Relaxed structures: Co3PdNi2

Films of Co3PdNi2 with (11-20) faces were cut to different thicknesses. Each has the bulk's composition, and bare surfaces. The in-plane lattice was held at the bulk's, and all atoms relaxed.

Co3PdNi2 (P3m1), spin-polarized, relaxed in r2SCAN:
{"group": "P3m1", "cell": {"a": 2.54, "c": 12.349}, "sites": [["Co", "1b", "1/3", "2/3", 0.1626], ["Co", "1b", "1/3", "2/3", 0.6788], ["Co", "1c", "2/3", "1/3", 0.3194], ["Ni", "1a", 0, 0, 0.0006], ["Ni", "1c", "2/3", "1/3", 0.8386], ["Pd", "1a", 0, 0, 0.5]]}

The (11-20) surface of Co3PdNi2 (P3m1), 3.8 Å film, spin-polarized, relaxed in r2SCAN:
18
Lattice="12.3504 0 0 0 4.4008 0 0 0 15.5276" pbc="T T F"
Pd 6.194 2.187 6.335
Co 3.989 0.709 6.628
Ni 12.341 2.205 6.638
Ni 2.036 3.613 6.64
Co 10.307 0.822 6.674
Co 8.359 3.663 6.654
Ni 0.013 0.033 7.764
Ni 2.005 1.4 7.764
Co 8.283 1.45 7.764
Co 4.039 2.893 7.764
Co 10.382 3.043 7.764
Pd 6.152 4.388 7.764
Co 3.989 0.709 8.9
Co 10.307 0.822 8.854
Ni 12.341 2.205 8.89
Ni 2.036 3.613 8.887
Co 8.359 3.663 8.874
Pd 6.194 2.187 9.192

The (11-20) surface of Co3PdNi2 (P3m1), 3.8 Å film, spin-polarized, relaxed in PBEsol:
18
Lattice="12.2112 0 0 0 4.378 0 0 0 15.5276" pbc="T T F"
Pd 6.101 2.181 6.366
Ni 12.197 2.206 6.632
Ni 2.019 3.62 6.636
Co 8.286 3.679 6.647
Co 3.943 0.682 6.656
Co 10.187 0.767 6.658
Ni 12.207 0.018 7.764
Ni 1.977 1.424 7.764
Co 8.23 1.473 7.764
Co 3.992 2.854 7.764
Co 10.237 2.989 7.764
Pd 6.109 4.373 7.764
Co 3.943 0.682 8.871
Co 10.187 0.767 8.87
Ni 12.197 2.206 8.896
Ni 2.019 3.62 8.891
Co 8.286 3.679 8.88
Pd 6.101 2.181 9.161

The (11-20) surface of Co3PdNi2 (P3m1), 5.1 Å film, spin-polarized, relaxed in r2SCAN:
24
Lattice="12.3504 0 0 0 4.4008 0 0 0 16.7915" pbc="T T F"
Pd 6.152 2.199 6.245
Co 3.996 0.694 6.713
Ni 12.343 2.195 6.706
Ni 2.037 3.637 6.68
Co 8.346 3.666 6.719
Co 10.336 0.811 6.753
Ni 0.01 0.009 7.685
Ni 2.012 1.42 7.742
Co 8.314 1.497 7.68
Co 4.047 2.869 7.687
Co 10.328 3.007 7.725
Pd 6.18 4.4 7.674
Ni 2.012 3.621 9.05
Co 4.047 0.669 9.105
Co 10.328 0.806 9.066
Ni 0.01 2.209 9.106
Pd 6.18 2.2 9.117
Co 8.314 3.697 9.111
Co 10.336 3.011 10.039
Ni 2.037 1.437 10.112
Co 8.346 1.466 10.073
Co 3.996 2.895 10.078
Ni 12.343 4.396 10.086
Pd 6.152 4.399 10.546

The (11-20) surface of Co3PdNi2 (P3m1), 5.1 Å film, spin-polarized, relaxed in PBEsol:
24
Lattice="12.2112 0 0 0 4.378 0 0 0 16.7915" pbc="T T F"
Pd 6.108 2.181 6.295
Co 3.945 0.682 6.715
Co 10.204 0.755 6.732
Ni 12.192 2.181 6.707
Ni 2.013 3.632 6.686
Co 8.277 3.702 6.701
Ni 0.002 0.004 7.715
Ni 1.996 1.421 7.729
Co 8.234 1.515 7.71
Co 3.983 2.865 7.713
Co 10.207 2.959 7.742
Pd 6.106 4.372 7.679
Co 10.207 0.77 9.05
Co 3.983 0.676 9.078
Ni 0.002 2.193 9.076
Pd 6.106 2.183 9.112
Ni 1.996 3.61 9.062
Co 8.234 3.704 9.082
Ni 2.013 1.443 10.105
Co 8.277 1.513 10.09
Co 3.945 2.871 10.076
Co 10.204 2.944 10.059
Ni 12.192 4.37 10.085
Pd 6.108 4.37 10.497

The (11-20) surface of Co3PdNi2 (P3m1), 6.3 Å film, spin-polarized, relaxed in r2SCAN:
30
Lattice="12.3504 0 0 0 4.4008 0 0 0 18.0553" pbc="T T F"
Pd 6.144 2.194 6.22
Co 3.977 0.722 6.694
Co 10.336 0.782 6.733
Ni 12.349 2.199 6.696
Ni 2.025 3.665 6.693
Co 8.4 3.654 6.675
Pd 6.188 4.397 7.599
Co 8.318 1.477 7.735
Ni 0.006 0.001 7.761
Ni 2.002 1.449 7.759
Co 4.001 2.918 7.75
Co 10.367 2.968 7.778
Co 3.998 0.705 9.028
Co 10.301 0.733 9.028
Pd 6.164 2.2 9.028
Ni 12.344 2.194 9.028
Ni 2.025 3.65 9.028
Co 8.375 3.676 9.028
Ni 0.006 0.001 10.294
Ni 2.002 1.449 10.297
Co 8.318 1.477 10.32
Co 4.001 2.918 10.305
Co 10.367 2.968 10.277
Pd 6.188 4.397 10.456
Co 10.336 0.782 11.322
Co 3.977 0.722 11.361
Ni 12.349 2.199 11.36
Ni 2.025 3.665 11.362
Co 8.4 3.654 11.38
Pd 6.144 2.194 11.835

The (11-20) surface of Co3PdNi2 (P3m1), 6.3 Å film, spin-polarized, relaxed in PBEsol:
30
Lattice="12.2112 0 0 0 4.378 0 0 0 18.0553" pbc="T T F"
Pd 6.098 2.186 6.267
Co 3.931 0.712 6.699
Co 10.216 0.744 6.718
Ni 12.194 2.194 6.702
Ni 2.004 3.637 6.7
Co 8.3 3.66 6.679
Pd 6.114 4.377 7.611
Co 8.255 1.476 7.726
Ni 12.205 0.004 7.772
Ni 1.984 1.437 7.763
Co 3.969 2.885 7.75
Co 10.216 2.955 7.774
Co 3.96 0.702 9.028
Co 10.172 0.755 9.028
Pd 6.109 2.185 9.028
Ni 12.203 2.194 9.028
Ni 2.02 3.625 9.028
Co 8.261 3.676 9.028
Ni 12.205 0.004 10.283
Ni 1.984 1.437 10.292
Co 8.255 1.476 10.329
Co 3.969 2.885 10.305
Co 10.216 2.955 10.281
Pd 6.114 4.377 10.444
Co 10.216 0.744 11.337
Co 3.931 0.712 11.357
Ni 12.194 2.194 11.353
Ni 2.004 3.637 11.355
Co 8.3 3.66 11.376
Pd 6.098 2.186 11.788

The (11-20) surface of Co3PdNi2 (P3m1), 7.6 Å film, spin-polarized, relaxed in r2SCAN:
36
Lattice="12.3504 0 0 0 4.4008 0 0 0 19.3191" pbc="T T F"
Pd 6.14 2.197 6.145
Co 3.98 0.734 6.722
Ni 0.002 2.193 6.734
Co 8.39 3.643 6.697
Ni 2.009 3.667 6.719
Co 10.342 0.764 6.769
Pd 6.187 4.399 7.557
Co 8.321 1.463 7.699
Co 4.012 2.922 7.735
Ni 0.001 0.004 7.803
Ni 2.014 1.447 7.806
Co 10.352 2.972 7.79
Pd 6.184 2.2 8.941
Ni 2.017 3.653 9.041
Co 4.009 0.707 9.087
Co 10.306 0.747 9.067
Ni 12.344 2.192 9.051
Co 8.368 3.702 9.068
Co 4.009 2.908 10.232
Ni 2.017 1.453 10.279
Co 8.368 1.501 10.251
Co 10.306 2.947 10.252
Ni 12.344 4.393 10.268
Pd 6.184 0 10.378
Co 10.352 0.771 11.529
Ni 0.001 2.204 11.516
Ni 2.014 3.648 11.513
Co 4.012 0.722 11.584
Co 8.321 3.663 11.62
Pd 6.187 2.199 11.762
Co 10.342 2.965 12.55
Co 8.39 1.443 12.622
Ni 2.009 1.467 12.6
Co 3.98 2.934 12.597
Ni 0.002 4.393 12.586
Pd 6.14 4.397 13.174

The (11-20) surface of Co3PdNi2 (P3m1), 7.6 Å film, spin-polarized, relaxed in PBEsol:
36
Lattice="12.2112 0 0 0 4.378 0 0 0 19.3191" pbc="T T F"
Pd 6.095 2.181 6.213
Co 3.917 0.717 6.719
Co 10.229 0.738 6.749
Ni 12.202 2.189 6.735
Ni 1.985 3.651 6.716
Co 8.305 3.657 6.696
Pd 6.111 4.372 7.58
Co 8.257 1.468 7.71
Co 3.968 2.892 7.73
Ni 12.206 0.004 7.82
Ni 1.987 1.445 7.815
Co 10.222 2.958 7.789
Pd 6.111 2.181 8.956
Co 8.259 3.682 9.047
Co 3.972 0.687 9.06
Co 10.175 0.758 9.055
Ni 12.198 2.199 9.069
Ni 2.02 3.623 9.054
Ni 12.198 0.01 10.25
Ni 2.02 1.434 10.266
Co 8.259 1.493 10.272
Co 3.972 2.876 10.259
Co 10.175 2.947 10.264
Pd 6.111 4.37 10.363
Co 10.222 0.769 11.53
Ni 12.206 2.193 11.499
Ni 1.987 3.634 11.505
Co 3.968 0.703 11.589
Co 8.257 3.657 11.609
Pd 6.111 2.183 11.739
Ni 12.202 0 12.585
Ni 1.985 1.462 12.603
Co 8.305 1.468 12.623
Co 3.917 2.906 12.6
Co 10.229 2.927 12.57
Pd 6.095 4.37 13.107
